Relaxed structures: LaCl3

Biaxial strain was applied to LaCl3 in the (0001) plane. Positive strain is tensile. The atoms and the rest of the lattice relaxed, so that the only stress is the imposed one.

LaCl3 (P63/m), relaxed in PBE (CP2K):
{"group": "P6_3/m", "cell": {"a": 7.584, "c": 4.405}, "sites": [["Cl", "6h", 0.0867, 0.39, 0.75], ["La", "2c", "1/3", "2/3", 0.25]]}

LaCl3 (P63/m), -0.8% biaxial strain in the (0001) plane, relaxed in PBEsol (VASP):
{"group": "P6_3/m", "cell": {"a": 7.368, "c": 4.341}, "sites": [["Cl", "6h", 0.0857, 0.3868, 0.75], ["La", "2c", "1/3", "2/3", 0.25]]}

LaCl3 (P63/m), -0.8% biaxial strain in the (0001) plane, relaxed in PBE (CP2K):
{"group": "P6_3/m", "cell": {"a": 7.525, "c": 4.435}, "sites": [["Cl", "6h", 0.0863, 0.3885, 0.75], ["La", "2c", "1/3", "2/3", 0.25]]}

LaCl3 (P63/m), -1.6% biaxial strain in the (0001) plane, relaxed in PBEsol (VASP):
{"group": "P6_3/m", "cell": {"a": 7.308, "c": 4.371}, "sites": [["Cl", "6h", 0.0857, 0.3853, 0.75], ["La", "2c", "1/3", "2/3", 0.25]]}

LaCl3 (P63/m), -1.6% biaxial strain in the (0001) plane, relaxed in PBE (CP2K):
{"group": "P6_3/m", "cell": {"a": 7.464, "c": 4.467}, "sites": [["Cl", "6h", 0.086, 0.387, 0.75], ["La", "2c", "1/3", "2/3", 0.25]]}

LaCl3 (P63/m), -2.4% biaxial strain in the (0001) plane, relaxed in PBEsol (VASP):
{"group": "P6_3/m", "cell": {"a": 7.249, "c": 4.402}, "sites": [["Cl", "6h", 0.0859, 0.3838, 0.75], ["La", "2c", "1/3", "2/3", 0.25]]}

LaCl3 (P63/m), -2.4% biaxial strain in the (0001) plane, relaxed in PBE (CP2K):
{"group": "P6_3/m", "cell": {"a": 7.403, "c": 4.498}, "sites": [["Cl", "6h", 0.0858, 0.3855, 0.75], ["La", "2c", "1/3", "2/3", 0.25]]}

LaCl3 (P63/m), -2.4% biaxial strain in the (0001) plane, other dimensions held, relaxed in PBEsol (VASP):
{"group": "P6_3/m", "cell": {"a": 7.249, "c": 4.312}, "sites": [["Cl", "6h", 0.0858, 0.3816, 0.75], ["La", "2c", "1/3", "2/3", 0.25]]}

LaCl3 (P63/m), -2.4% biaxial strain in the (0001) plane, other dimensions held, relaxed in PBE (CP2K):
{"group": "P6_3/m", "cell": {"a": 7.403, "c": 4.404}, "sites": [["Cl", "6h", 0.0861, 0.3833, 0.75], ["La", "2c", "1/3", "2/3", 0.25]]}
